Relaxed structures: CaZn4Ge3

In CaZn4Ge3, one Ge atom in 12 (5-fold site) was replaced by Al or Ga. All runs used one cell of 32 atoms, in which the atoms and the lattice relaxed.

CaZn4Ge3 (P4/mmm), relaxed in r2SCAN+SOC:
{"group": "P4/mmm", "cell": {"a": 4.316, "c": 7.993}, "sites": [["Ca", "1a", 0, 0, 0], ["Ge", "1b", 0, 0, 0.5], ["Ge", "2h", 0.5, 0.5, 0.1543], ["Zn", "4i", 0, 0.5, 0.3206]]}

CaZn4Ge3 (P4/mmm), relaxed in HISS:
{"group": "P4/mmm", "cell": {"a": 4.304, "c": 8.107}, "sites": [["Ca", "1a", 0, 0, 0], ["Ge", "1b", 0, 0, 0.5], ["Ge", "2h", 0.5, 0.5, 0.1519], ["Zn", "4i", 0, 0.5, 0.3191]]}

Al substituting for Ge (5-fold site) in CaZn4Ge3 (P4/mmm), 1 in 12, relaxed in r2SCAN:
{"group": "I4mm", "cell": {"a": 8.563, "c": 16.254}, "sites": [["Al", "2a", 0, 0, 0.1762], ["Ca", "8c", 0.2492, 0.2492, 0.7495], ["Ge", "2a", 0, 0, 0.3255], ["Ge", "2a", 0, 0, 0.6727], ["Ge", "2a", 0, 0, 0.8257], ["Ge", "4b", 0, 0.5, 0.1732], ["Ge", "4b", 0, 0.5, 0.3262], ["Ge", "8c", 0.2499, 0.2499, 0.9998], ["Zn", "8d", 0, 0.2451, 0.0918], ["Zn", "8d", 0, 0.2477, 0.4097], ["Zn", "8d", 0, 0.2502, 0.9102], ["Zn", "8d", 0, 0.2517, 0.5893]]}

Al substituting for Ge (5-fold site) in CaZn4Ge3 (P4/mmm), 1 in 12, relaxed in PBEsol:
{"group": "I4mm", "cell": {"a": 8.539, "c": 16.115}, "sites": [["Al", "2a", 0, 0, 0.1757], ["Ca", "8c", 0.2494, 0.2494, 0.7497], ["Ge", "2a", 0, 0, 0.3261], ["Ge", "2a", 0, 0, 0.6716], ["Ge", "2a", 0, 0, 0.825], ["Ge", "4b", 0, 0.5, 0.1733], ["Ge", "4b", 0, 0.5, 0.327], ["Ge", "8c", 0.2494, 0.2494, 0.9998], ["Zn", "8d", 0, 0.2462, 0.0916], ["Zn", "8d", 0, 0.2477, 0.4102], ["Zn", "8d", 0, 0.2494, 0.9101], ["Zn", "8d", 0, 0.2522, 0.5888]]}

Al substituting for Ge (5-fold site) in CaZn4Ge3 (P4/mmm), 1 in 12, relaxed in r2SCAN+SOC:
{"group": "I4mm", "cell": {"a": 8.566, "c": 16.245}, "sites": [["Al", "2a", 0, 0, 0.1761], ["Ca", "8c", 0.2492, 0.2492, 0.7496], ["Ge", "2a", 0, 0, 0.3254], ["Ge", "2a", 0, 0, 0.6728], ["Ge", "2a", 0, 0, 0.8258], ["Ge", "4b", 0, 0.5, 0.1731], ["Ge", "4b", 0, 0.5, 0.3262], ["Ge", "8c", 0.2499, 0.2499, 0.9997], ["Zn", "8d", 0, 0.2451, 0.0917], ["Zn", "8d", 0, 0.2476, 0.4097], ["Zn", "8d", 0, 0.2503, 0.9102], ["Zn", "8d", 0, 0.2517, 0.5893]]}

Al substituting for Ge (5-fold site) in CaZn4Ge3 (P4/mmm), 1 in 12, relaxed in HSE06:
{"group": "I4mm", "cell": {"a": 8.618, "c": 16.479}, "sites": [["Al", "2a", 0, 0, 0.1763], ["Ca", "8c", 0.2493, 0.2493, 0.7491], ["Ge", "2a", 0, 0, 0.324], ["Ge", "2a", 0, 0, 0.6748], ["Ge", "2a", 0, 0, 0.826], ["Ge", "4b", 0, 0.5, 0.1743], ["Ge", "4b", 0, 0.5, 0.3254], ["Ge", "8c", 0.249, 0.249, 0.4999], ["Zn", "8d", 0, 0.2458, 0.0915], ["Zn", "8d", 0, 0.2473, 0.4089], ["Zn", "8d", 0, 0.2509, 0.9104], ["Zn", "8d", 0, 0.2513, 0.5902]]}

Al substituting for Ge (5-fold site) in CaZn4Ge3 (P4/mmm), 1 in 12, relaxed in HISS:
{"group": "I4mm", "cell": {"a": 8.574, "c": 16.365}, "sites": [["Al", "2a", 0, 0, 0.6766], ["Ca", "8c", 0.2496, 0.2496, 0.2493], ["Ge", "2a", 0, 0, 0.1744], ["Ge", "2a", 0, 0, 0.3257], ["Ge", "2a", 0, 0, 0.8247], ["Ge", "4b", 0, 0.5, 0.1741], ["Ge", "4b", 0, 0.5, 0.3254], ["Ge", "8c", 0.2497, 0.2497, 0.9998], ["Zn", "8d", 0, 0.2457, 0.5915], ["Zn", "8d", 0, 0.2473, 0.9092], ["Zn", "8d", 0, 0.2505, 0.4098], ["Zn", "8d", 0, 0.2514, 0.0904]]}

Ga substituting for Ge (5-fold site) in CaZn4Ge3 (P4/mmm), 1 in 12, relaxed in r2SCAN:
{"group": "I4mm", "cell": {"a": 8.552, "c": 16.245}, "sites": [["Ca", "8c", 0.2493, 0.2493, 0.2494], ["Ga", "2a", 0, 0, 0.1755], ["Ge", "2a", 0, 0, 0.3248], ["Ge", "2a", 0, 0, 0.6736], ["Ge", "2a", 0, 0, 0.8262], ["Ge", "4b", 0, 0.5, 0.173], ["Ge", "4b", 0, 0.5, 0.3258], ["Ge", "8c", 0.25, 0.25, 0.4999], ["Zn", "8d", 0, 0.2442, 0.0919], ["Zn", "8d", 0, 0.2479, 0.4095], ["Zn", "8d", 0, 0.2506, 0.9102], ["Zn", "8d", 0, 0.2507, 0.5896]]}

Ga substituting for Ge (5-fold site) in CaZn4Ge3 (P4/mmm), 1 in 12, relaxed in PBEsol:
{"group": "I4mm", "cell": {"a": 8.524, "c": 16.108}, "sites": [["Ca", "8c", 0.2493, 0.2493, 0.2494], ["Ga", "2a", 0, 0, 0.1751], ["Ge", "2a", 0, 0, 0.3251], ["Ge", "2a", 0, 0, 0.6739], ["Ge", "2a", 0, 0, 0.827], ["Ge", "4b", 0, 0.5, 0.1724], ["Ge", "4b", 0, 0.5, 0.326], ["Ge", "8c", 0.2498, 0.2498, 0.5], ["Zn", "8d", 0, 0.2447, 0.0915], ["Zn", "8d", 0, 0.2481, 0.4096], ["Zn", "8d", 0, 0.25, 0.5895], ["Zn", "8d", 0, 0.251, 0.9106]]}

Ga substituting for Ge (5-fold site) in CaZn4Ge3 (P4/mmm), 1 in 12, relaxed in r2SCAN+SOC:
{"group": "I4mm", "cell": {"a": 8.554, "c": 16.231}, "sites": [["Ca", "8c", 0.2493, 0.2493, 0.2492], ["Ga", "2a", 0, 0, 0.1759], ["Ge", "2a", 0, 0, 0.3253], ["Ge", "2a", 0, 0, 0.6732], ["Ge", "2a", 0, 0, 0.8259], ["Ge", "4b", 0, 0.5, 0.173], ["Ge", "4b", 0, 0.5, 0.3258], ["Ge", "8c", 0.2495, 0.2495, 0], ["Zn", "8d", 0, 0.244, 0.0922], ["Zn", "8d", 0, 0.248, 0.4098], ["Zn", "8d", 0, 0.2505, 0.9099], ["Zn", "8d", 0, 0.251, 0.5895]]}

Ga substituting for Ge (5-fold site) in CaZn4Ge3 (P4/mmm), 1 in 12, relaxed in HSE06:
{"group": "I4mm", "cell": {"a": 8.612, "c": 16.454}, "sites": [["Ca", "8c", 0.249, 0.249, 0.249], ["Ga", "2a", 0, 0, 0.1764], ["Ge", "2a", 0, 0, 0.3244], ["Ge", "2a", 0, 0, 0.6745], ["Ge", "2a", 0, 0, 0.8255], ["Ge", "4b", 0, 0.5, 0.174], ["Ge", "4b", 0, 0.5, 0.3251], ["Ge", "8c", 0.2496, 0.2496, 0.9999], ["Zn", "8d", 0, 0.2446, 0.0922], ["Zn", "8d", 0, 0.2476, 0.4093], ["Zn", "8d", 0, 0.2506, 0.9095], ["Zn", "8d", 0, 0.2513, 0.5902]]}

Ga substituting for Ge (5-fold site) in CaZn4Ge3 (P4/mmm), 1 in 12, relaxed in HISS:
{"group": "I4mm", "cell": {"a": 8.565, "c": 16.347}, "sites": [["Ca", "8c", 0.249, 0.249, 0.2492], ["Ga", "2a", 0, 0, 0.1763], ["Ge", "2a", 0, 0, 0.3244], ["Ge", "2a", 0, 0, 0.6742], ["Ge", "2a", 0, 0, 0.8252], ["Ge", "4b", 0, 0.5, 0.174], ["Ge", "4b", 0, 0.5, 0.3251], ["Ge", "8c", 0.2499, 0.2499, 0.9999], ["Zn", "8d", 0, 0.2445, 0.0921], ["Zn", "8d", 0, 0.2477, 0.4093], ["Zn", "8d", 0, 0.2503, 0.9095], ["Zn", "8d", 0, 0.2512, 0.5903]]}
